Relaxed structures: Co2Ga2Ge

In Co2Ga2Ge, every Co atom was replaced by Mn, Fe or Rh. Each began in the structure of Co2Ga2Ge, and the atoms and the lattice relaxed within its symmetry.

Co2Ga2Ge (P-3m1), relaxed in AM05 (VASP):
{"group": "P-3m1", "cell": {"a": 3.938, "c": 4.894}, "sites": [["Co", "2d", "1/3", "2/3", 0.1367], ["Ga", "2d", "1/3", "2/3", 0.6338], ["Ge", "1a", 0, 0, 0]]}

Co2Ga2Ge (P-3m1), relaxed in r2SCAN+rVV10 (our DFT code):
{"group": "P-3m1", "cell": {"a": 3.941, "c": 4.893}, "sites": [["Co", "2d", "1/3", "2/3", 0.1371], ["Ga", "2d", "1/3", "2/3", 0.6335], ["Ge", "1a", 0, 0, 0]]}

Mn2Ga2Ge (P-3m1), spin-polarized, relaxed in AM05 (VASP):
{"group": "P-3m1", "cell": {"a": 4.074, "c": 4.982}, "sites": [["Ga", "2d", "1/3", "2/3", 0.6171], ["Ge", "1a", 0, 0, 0], ["Mn", "2d", "1/3", "2/3", 0.1127]]}

Mn2Ga2Ge (P-3m1), spin-polarized, relaxed in r2SCAN+rVV10 (our DFT code):
{"group": "P-3m1", "cell": {"a": 4.139, "c": 5.068}, "sites": [["Ga", "2d", "1/3", "2/3", 0.6177], ["Ge", "1a", 0, 0, 0], ["Mn", "2d", "1/3", "2/3", 0.1175]]}

Mn2Ga2Ge (P-3m1), spin-polarized, relaxed in HSE06 (our DFT code) (doubtful):
{"group": "P-3m1", "cell": {"a": 4.355, "c": 5.462}, "sites": [["Ga", "2d", "1/3", "2/3", 0.6198], ["Ge", "1a", 0, 0, 0], ["Mn", "2d", "1/3", "2/3", 0.1383]]}

Fe2Ga2Ge (P-3m1), spin-polarized, not the ground state, relaxed in PBEsol (our DFT code):
{"group": "P-3m1", "cell": {"a": 4.013, "c": 4.919}, "sites": [["Fe", "2d", "1/3", "2/3", 0.1199], ["Ga", "2d", "1/3", "2/3", 0.623], ["Ge", "1a", 0, 0, 0]]}

Fe2Ga2Ge (P-3m1), spin-polarized, not the ground state, relaxed in AM05 (VASP):
{"group": "P-3m1", "cell": {"a": 4.001, "c": 4.918}, "sites": [["Fe", "2d", "1/3", "2/3", 0.122], ["Ga", "2d", "1/3", "2/3", 0.6246], ["Ge", "1a", 0, 0, 0]]}

Fe2Ga2Ge (P-3m1), spin-polarized, not the ground state, relaxed in TM (VASP):
{"group": "P-3m1", "cell": {"a": 4.049, "c": 4.918}, "sites": [["Fe", "2d", "1/3", "2/3", 0.1136], ["Ga", "2d", "1/3", "2/3", 0.6185], ["Ge", "1a", 0, 0, 0]]}

Fe2Ga2Ge (P-3m1), spin-polarized, not the ground state, relaxed in r2SCAN+rVV10 (our DFT code):
{"group": "P-3m1", "cell": {"a": 4.127, "c": 4.958}, "sites": [["Fe", "2d", "1/3", "2/3", 0.1022], ["Ga", "2d", "1/3", "2/3", 0.6095], ["Ge", "1a", 0, 0, 0]]}

Fe2Ga2Ge (P-3m1), spin-polarized, not the ground state, relaxed in HSE06 (our DFT code):
{"group": "P-3m1", "cell": {"a": 4.21, "c": 5.113}, "sites": [["Fe", "2d", "1/3", "2/3", 0.0932], ["Ga", "2d", "1/3", "2/3", 0.6032], ["Ge", "1a", 0, 0, 0]]}

Rh2Ga2Ge (P-3m1), relaxed in AM05 (VASP):
{"group": "P-3m1", "cell": {"a": 4.126, "c": 5.195}, "sites": [["Ga", "2d", "1/3", "2/3", 0.6318], ["Ge", "1a", 0, 0, 0], ["Rh", "2d", "1/3", "2/3", 0.1483]]}

Rh2Ga2Ge (P-3m1), relaxed in r2SCAN+rVV10 (our DFT code):
{"group": "P-3m1", "cell": {"a": 4.121, "c": 5.218}, "sites": [["Ga", "2d", "1/3", "2/3", 0.6308], ["Ge", "1a", 0, 0, 0], ["Rh", "2d", "1/3", "2/3", 0.1502]]}

Rh2Ga2Ge (P-3m1), held on the lattice of Co2Ga2Ge, relaxed in r2SCAN (our DFT code):
{"group": "P-3m1", "cell": {"a": 3.953, "c": 4.908}, "sites": [["Ga", "2d", "1/3", "2/3", 0.6331], ["Ge", "1a", 0, 0, 0], ["Rh", "2d", "1/3", "2/3", 0.1512]]}

Rh2Ga2Ge (P-3m1), held on the lattice of Co2Ga2Ge, relaxed in PBEsol (our DFT code):
{"group": "P-3m1", "cell": {"a": 3.944, "c": 4.899}, "sites": [["Ga", "2d", "1/3", "2/3", 0.6329], ["Ge", "1a", 0, 0, 0], ["Rh", "2d", "1/3", "2/3", 0.1506]]}

Rh2Ga2Ge (P-3m1), held on the lattice of Co2Ga2Ge, relaxed in AM05 (VASP):
{"group": "P-3m1", "cell": {"a": 3.938, "c": 4.894}, "sites": [["Ga", "2d", "1/3", "2/3", 0.6328], ["Ge", "1a", 0, 0, 0], ["Rh", "2d", "1/3", "2/3", 0.1501]]}

Rh2Ga2Ge (P-3m1), held on the lattice of Co2Ga2Ge, relaxed in TM (VASP):
{"group": "P-3m1", "cell": {"a": 3.941, "c": 4.896}, "sites": [["Ga", "2d", "1/3", "2/3", 0.6348], ["Ge", "1a", 0, 0, 0], ["Rh", "2d", "1/3", "2/3", 0.151]]}

Rh2Ga2Ge (P-3m1), held on the lattice of Co2Ga2Ge, relaxed in r2SCAN+rVV10 (our DFT code):
{"group": "P-3m1", "cell": {"a": 3.941, "c": 4.893}, "sites": [["Ga", "2d", "1/3", "2/3", 0.6331], ["Ge", "1a", 0, 0, 0], ["Rh", "2d", "1/3", "2/3", 0.1513]]}

Rh2Ga2Ge (P-3m1), held on the lattice of Co2Ga2Ge, relaxed in HSE06 (our DFT code):
{"group": "P-3m1", "cell": {"a": 3.938, "c": 4.9}, "sites": [["Ga", "2d", "1/3", "2/3", 0.6332], ["Ge", "1a", 0, 0, 0], ["Rh", "2d", "1/3", "2/3", 0.1505]]}
